Relaxed structures: Sn8S3Se3Te2

A uniaxial stress strained Sn8S3Se3Te2 along [100]. Positive strain is tensile. Indices refer to the conventional cell of the ordered crystal (Pm). The atoms and the rest of the lattice relaxed, so that the only stress is the imposed one.

Sn8S3Se3Te2 (Pm), relaxed in optB88-vdW (CP2K):
{"group": "Pm", "cell": {"a": 4.795, "b": 4.251, "c": 23.928, "beta": 90.02}, "sites": [["S", "1a", 0.5106, 0, 0.0641], ["S", "1b", 0.0188, 0.5, 0.683], ["S", "1b", 0.4906, 0.5, 0.9251], ["Se", "1a", 0.5251, 0, 0.5817], ["Se", "1a", 0.971, 0, 0.3217], ["Se", "1a", 0.9845, 0, 0.8264], ["Sn", "1a", 0.5842, 0, 0.176], ["Sn", "1a", 0.6571, 0, 0.6957], ["Sn", "1a", 0.8432, 0, 0.9407], ["Sn", "1a", 0.9064, 0, 0.4386], ["Sn", "1b", 0.1293, 0.5, 0.5732], ["Sn", "1b", 0.1584, 0.5, 0.0474], ["Sn", "1b", 0.3622, 0.5, 0.3087], ["Sn", "1b", 0.3709, 0.5, 0.8144], ["Te", "1b", 0.0154, 0.5, 0.1709], ["Te", "1b", 0.4724, 0.5, 0.4325]]}

Sn8S3Se3Te2 (Pm), -3% uniaxial strain along [100], relaxed in rev-vdW-DF2 (VASP):
{"group": "Pm", "cell": {"a": 4.457, "b": 4.247, "c": 23.302, "beta": 90.04}, "sites": [["S", "1a", 0.5127, 0, 0.9352], ["S", "1b", 0.0091, 0.5, 0.3169], ["S", "1b", 0.491, 0.5, 0.0738], ["Se", "1a", 0.5172, 0, 0.4208], ["Se", "1a", 0.9766, 0, 0.6783], ["Se", "1a", 0.9832, 0, 0.1753], ["Sn", "1a", 0.544, 0, 0.8212], ["Sn", "1a", 0.6267, 0, 0.3047], ["Sn", "1a", 0.8627, 0, 0.0585], ["Sn", "1a", 0.9554, 0, 0.5592], ["Sn", "1b", 0.0916, 0.5, 0.429], ["Sn", "1b", 0.144, 0.5, 0.9532], ["Sn", "1b", 0.3946, 0.5, 0.6932], ["Sn", "1b", 0.3968, 0.5, 0.1872], ["Te", "1b", 0.0101, 0.5, 0.8268], ["Te", "1b", 0.4844, 0.5, 0.5668]]}

Sn8S3Se3Te2 (Pm), -3% uniaxial strain along [100], relaxed in optB88-vdW (CP2K):
{"group": "Pm", "cell": {"a": 4.652, "b": 4.306, "c": 24.085, "beta": 90.04}, "sites": [["S", "1a", 0.5144, 0, 0.0644], ["S", "1b", 0.0194, 0.5, 0.6828], ["S", "1b", 0.4877, 0.5, 0.9252], ["Se", "1a", 0.5258, 0, 0.5811], ["Se", "1a", 0.9691, 0, 0.321], ["Se", "1a", 0.9811, 0, 0.8259], ["Sn", "1a", 0.5772, 0, 0.1755], ["Sn", "1a", 0.6471, 0, 0.6946], ["Sn", "1a", 0.8507, 0, 0.9398], ["Sn", "1a", 0.9163, 0, 0.4373], ["Sn", "1b", 0.1178, 0.5, 0.5736], ["Sn", "1b", 0.1519, 0.5, 0.0489], ["Sn", "1b", 0.3727, 0.5, 0.3097], ["Sn", "1b", 0.379, 0.5, 0.8151], ["Te", "1b", 0.0195, 0.5, 0.1719], ["Te", "1b", 0.4701, 0.5, 0.4332]]}

Sn8S3Se3Te2 (Pm), -1.5% uniaxial strain along [100], relaxed in rev-vdW-DF2 (VASP):
{"group": "Pm", "cell": {"a": 4.526, "b": 4.217, "c": 23.242, "beta": 90.05}, "sites": [["S", "1a", 0.5115, 0, 0.9355], ["S", "1b", 0.0097, 0.5, 0.3168], ["S", "1b", 0.4909, 0.5, 0.0739], ["Se", "1a", 0.5182, 0, 0.4205], ["Se", "1a", 0.9769, 0, 0.6781], ["Se", "1a", 0.9833, 0, 0.1751], ["Sn", "1a", 0.5488, 0, 0.8211], ["Sn", "1a", 0.6329, 0, 0.3041], ["Sn", "1a", 0.8572, 0, 0.058], ["Sn", "1a", 0.9501, 0, 0.5587], ["Sn", "1b", 0.0999, 0.5, 0.4292], ["Sn", "1b", 0.1476, 0.5, 0.9538], ["Sn", "1b", 0.3879, 0.5, 0.6936], ["Sn", "1b", 0.3905, 0.5, 0.1875], ["Te", "1b", 0.01, 0.5, 0.8272], ["Te", "1b", 0.4845, 0.5, 0.567]]}

Sn8S3Se3Te2 (Pm), -1.5% uniaxial strain along [100], relaxed in optB88-vdW (CP2K):
{"group": "Pm", "cell": {"a": 4.724, "b": 4.277, "c": 24.009, "beta": 90.03}, "sites": [["S", "1a", 0.5129, 0, 0.0643], ["S", "1b", 0.0196, 0.5, 0.6829], ["S", "1b", 0.489, 0.5, 0.9251], ["Se", "1a", 0.526, 0, 0.5813], ["Se", "1a", 0.9694, 0, 0.3214], ["Se", "1a", 0.9827, 0, 0.8261], ["Sn", "1a", 0.581, 0, 0.1758], ["Sn", "1a", 0.6527, 0, 0.6951], ["Sn", "1a", 0.8467, 0, 0.9402], ["Sn", "1a", 0.9104, 0, 0.4381], ["Sn", "1b", 0.1243, 0.5, 0.5734], ["Sn", "1b", 0.1556, 0.5, 0.0481], ["Sn", "1b", 0.3666, 0.5, 0.3092], ["Sn", "1b", 0.3748, 0.5, 0.8148], ["Te", "1b", 0.0178, 0.5, 0.1714], ["Te", "1b", 0.4705, 0.5, 0.4328]]}

Sn8S3Se3Te2 (Pm), +1.5% uniaxial strain along [100], relaxed in rev-vdW-DF2 (VASP):
{"group": "Pm", "cell": {"a": 4.664, "b": 4.166, "c": 23.114, "beta": 90.06}, "sites": [["S", "1a", 0.5096, 0, 0.9359], ["S", "1b", 0.0112, 0.5, 0.3164], ["S", "1b", 0.4923, 0.5, 0.074], ["Se", "1a", 0.5199, 0, 0.4198], ["Se", "1a", 0.976, 0, 0.678], ["Se", "1a", 0.9848, 0, 0.1747], ["Sn", "1a", 0.56, 0, 0.8209], ["Sn", "1a", 0.645, 0, 0.303], ["Sn", "1a", 0.8487, 0, 0.0571], ["Sn", "1a", 0.9358, 0, 0.558], ["Sn", "1b", 0.115, 0.5, 0.4294], ["Sn", "1b", 0.1552, 0.5, 0.9551], ["Sn", "1b", 0.3741, 0.5, 0.6943], ["Sn", "1b", 0.3799, 0.5, 0.1882], ["Te", "1b", 0.0098, 0.5, 0.8279], ["Te", "1b", 0.4827, 0.5, 0.5673]]}

Sn8S3Se3Te2 (Pm), +1.5% uniaxial strain along [100], relaxed in optB88-vdW (CP2K):
{"group": "Pm", "cell": {"a": 4.868, "b": 4.227, "c": 23.842, "beta": 90.0}, "sites": [["S", "1a", 0.5087, 0, 0.064], ["S", "1b", 0.019, 0.5, 0.6832], ["S", "1b", 0.492, 0.5, 0.925], ["Se", "1a", 0.5254, 0, 0.582], ["Se", "1a", 0.9714, 0, 0.3218], ["Se", "1a", 0.9862, 0, 0.8266], ["Sn", "1a", 0.5877, 0, 0.1762], ["Sn", "1a", 0.6625, 0, 0.6962], ["Sn", "1a", 0.8393, 0, 0.9413], ["Sn", "1a", 0.9007, 0, 0.4392], ["Sn", "1b", 0.1355, 0.5, 0.5731], ["Sn", "1b", 0.1616, 0.5, 0.0466], ["Sn", "1b", 0.357, 0.5, 0.3082], ["Sn", "1b", 0.367, 0.5, 0.814], ["Te", "1b", 0.0134, 0.5, 0.1703], ["Te", "1b", 0.4727, 0.5, 0.4323]]}

Sn8S3Se3Te2 (Pm), +3% uniaxial strain along [100], relaxed in rev-vdW-DF2 (VASP):
{"group": "Pm", "cell": {"a": 4.732, "b": 4.143, "c": 23.046, "beta": 90.09}, "sites": [["S", "1a", 0.508, 0, 0.9362], ["S", "1b", 0.0127, 0.5, 0.3162], ["S", "1b", 0.4937, 0.5, 0.074], ["Se", "1a", 0.5213, 0, 0.4194], ["Se", "1a", 0.9748, 0, 0.678], ["Se", "1a", 0.987, 0, 0.1744], ["Sn", "1a", 0.5641, 0, 0.8209], ["Sn", "1a", 0.6516, 0, 0.3023], ["Sn", "1a", 0.845, 0, 0.0566], ["Sn", "1a", 0.9281, 0, 0.5577], ["Sn", "1b", 0.1225, 0.5, 0.4294], ["Sn", "1b", 0.1583, 0.5, 0.9558], ["Sn", "1b", 0.3671, 0.5, 0.6947], ["Sn", "1b", 0.3763, 0.5, 0.1886], ["Te", "1b", 0.0082, 0.5, 0.8284], ["Te", "1b", 0.4812, 0.5, 0.5674]]}

Sn8S3Se3Te2 (Pm), +3% uniaxial strain along [100], relaxed in optB88-vdW (CP2K):
{"group": "Pm", "cell": {"a": 4.94, "b": 4.205, "c": 23.765, "beta": 90.01}, "sites": [["S", "1a", 0.5074, 0, 0.0639], ["S", "1b", 0.0194, 0.5, 0.6834], ["S", "1b", 0.4937, 0.5, 0.925], ["Se", "1a", 0.5255, 0, 0.5823], ["Se", "1a", 0.9707, 0, 0.3218], ["Se", "1a", 0.9882, 0, 0.8269], ["Sn", "1a", 0.5918, 0, 0.1764], ["Sn", "1a", 0.6677, 0, 0.6968], ["Sn", "1a", 0.8362, 0, 0.9417], ["Sn", "1a", 0.8948, 0, 0.4395], ["Sn", "1b", 0.1408, 0.5, 0.5731], ["Sn", "1b", 0.165, 0.5, 0.0459], ["Sn", "1b", 0.351, 0.5, 0.3078], ["Sn", "1b", 0.3637, 0.5, 0.8138], ["Te", "1b", 0.0119, 0.5, 0.1698], ["Te", "1b", 0.4721, 0.5, 0.432]]}

Sn8S3Se3Te2 (Pm), +3% uniaxial strain along [100], other dimensions held, relaxed in rev-vdW-DF2 (VASP):
{"group": "Pm", "cell": {"a": 4.732, "b": 4.191, "c": 23.181, "beta": 90.06}, "sites": [["S", "1a", 0.5072, 0, 0.9363], ["S", "1b", 0.0103, 0.5, 0.3163], ["S", "1b", 0.4977, 0.5, 0.0741], ["Se", "1a", 0.5182, 0, 0.419], ["Se", "1a", 0.9745, 0, 0.6781], ["Se", "1a", 0.9905, 0, 0.174], ["Sn", "1a", 0.5653, 0, 0.8218], ["Sn", "1a", 0.6517, 0, 0.3027], ["Sn", "1a", 0.8471, 0, 0.0571], ["Sn", "1a", 0.9252, 0, 0.5587], ["Sn", "1b", 0.1212, 0.5, 0.4287], ["Sn", "1b", 0.1597, 0.5, 0.9555], ["Sn", "1b", 0.3653, 0.5, 0.694], ["Sn", "1b", 0.3782, 0.5, 0.1877], ["Te", "1b", 0.0081, 0.5, 0.8288], ["Te", "1b", 0.4797, 0.5, 0.5673]]}

Sn8S3Se3Te2 (Pm), +3% uniaxial strain along [100], other dimensions held, relaxed in optB88-vdW (CP2K):
{"group": "Pm", "cell": {"a": 4.94, "b": 4.251, "c": 23.927, "beta": 90.01}, "sites": [["S", "1a", 0.5061, 0, 0.0637], ["S", "1b", 0.0177, 0.5, 0.6833], ["S", "1b", 0.4961, 0.5, 0.9248], ["Se", "1a", 0.5237, 0, 0.5829], ["Se", "1a", 0.9712, 0, 0.3218], ["Se", "1a", 0.9904, 0, 0.8273], ["Sn", "1a", 0.5922, 0, 0.1753], ["Sn", "1a", 0.6677, 0, 0.6964], ["Sn", "1a", 0.8371, 0, 0.9412], ["Sn", "1a", 0.8937, 0, 0.4385], ["Sn", "1b", 0.1405, 0.5, 0.574], ["Sn", "1b", 0.1653, 0.5, 0.0463], ["Sn", "1b", 0.3503, 0.5, 0.3085], ["Sn", "1b", 0.3647, 0.5, 0.8147], ["Te", "1b", 0.0113, 0.5, 0.1693], ["Te", "1b", 0.4719, 0.5, 0.432]]}
